Relaxed structures: InAlAsSb

In InAlAsSb, every Sb atom was replaced by P or Bi. Each began in the structure of InAlAsSb, and the atoms and the lattice relaxed within its symmetry.

InAlAsSb (P2221), relaxed in r2SCAN (our DFT code):
{"group": "P222_1", "cell": {"a": 6.124, "b": 6.133, "c": 6.116}, "sites": [["Al", "2a", 0.2284, 0, 0.5], ["As", "2c", 0, 0.2313, 0.75], ["In", "2b", 0.2362, 0.5, 0], ["Sb", "2d", 0.5, 0.2292, 0.25]]}

InAlAsSb (P2221), relaxed in LDA (VASP):
{"group": "P222_1", "cell": {"a": 6.057, "b": 6.067, "c": 6.061}, "sites": [["Al", "2c", 0, 0.2274, 0.25], ["As", "2a", 0.2337, 0, 0], ["In", "2d", 0.5, 0.237, 0.75], ["Sb", "2b", 0.2294, 0.5, 0.5]]}

InAlAsSb (P2221), relaxed in LC-ωPBE+SOC (our DFT code):
{"group": "P222_1", "cell": {"a": 6.022, "b": 6.022, "c": 6.014}, "sites": [["Al", "2a", 0.2299, 0, 0.5], ["As", "2c", 0, 0.2337, 0.75], ["In", "2b", 0.2351, 0.5, 0], ["Sb", "2d", 0.5, 0.2326, 0.25]]}

InAlAsP (P2221), relaxed in LC-ωPBE+SOC (our DFT code):
{"group": "P222_1", "cell": {"a": 5.702, "b": 5.706, "c": 5.7}, "sites": [["Al", "2a", 0.2591, 0, 0.5], ["As", "2c", 0, 0.23, 0.75], ["In", "2b", 0.2563, 0.5, 0], ["P", "2d", 0.5, 0.2314, 0.25]]}

InAlAsBi (P2221), relaxed in PBEsol (our DFT code):
{"group": "P222_1", "cell": {"a": 6.188, "b": 6.233, "c": 6.175}, "sites": [["Al", "2c", 0, 0.2155, 0.25], ["As", "2a", 0.2358, 0, 0], ["Bi", "2b", 0.223, 0.5, 0.5], ["In", "2d", 0.5, 0.2354, 0.75]]}

InAlAsBi (P2221), relaxed in LDA (VASP):
{"group": "P222_1", "cell": {"a": 6.143, "b": 6.199, "c": 6.138}, "sites": [["Al", "2c", 0, 0.2153, 0.25], ["As", "2a", 0.2365, 0, 0], ["Bi", "2b", 0.2243, 0.5, 0.5], ["In", "2d", 0.5, 0.2345, 0.75]]}

InAlAsBi (P2221), relaxed in LC-ωPBE+SOC (our DFT code):
{"group": "P222_1", "cell": {"a": 6.084, "b": 6.109, "c": 6.073}, "sites": [["Al", "2c", 0, 0.2227, 0.25], ["As", "2a", 0.2347, 0, 0], ["Bi", "2b", 0.2299, 0.5, 0.5], ["In", "2d", 0.5, 0.2317, 0.75]]}

InAlAsBi (P2221), held on the lattice of InAlAsSb, relaxed in r2SCAN (our DFT code):
{"group": "P222_1", "cell": {"a": 6.124, "b": 6.133, "c": 6.116}, "sites": [["Al", "2a", 0.2168, 0, 0.5], ["As", "2c", 0, 0.2336, 0.75], ["Bi", "2d", 0.5, 0.2238, 0.25], ["In", "2b", 0.2337, 0.5, 0]]}

InAlAsBi (P2221), held on the lattice of InAlAsSb, relaxed in PBEsol (our DFT code):
{"group": "P222_1", "cell": {"a": 6.103, "b": 6.106, "c": 6.099}, "sites": [["Al", "2c", 0, 0.2121, 0.25], ["As", "2a", 0.2382, 0, 0], ["Bi", "2b", 0.2191, 0.5, 0.5], ["In", "2d", 0.5, 0.2381, 0.75]]}

InAlAsBi (P2221), held on the lattice of InAlAsSb, relaxed in LC-ωPBE+SOC (our DFT code):
{"group": "P222_1", "cell": {"a": 6.022, "b": 6.022, "c": 6.014}, "sites": [["Al", "2a", 0.2219, 0, 0.5], ["As", "2c", 0, 0.2346, 0.75], ["Bi", "2d", 0.5, 0.2288, 0.25], ["In", "2b", 0.2318, 0.5, 0]]}
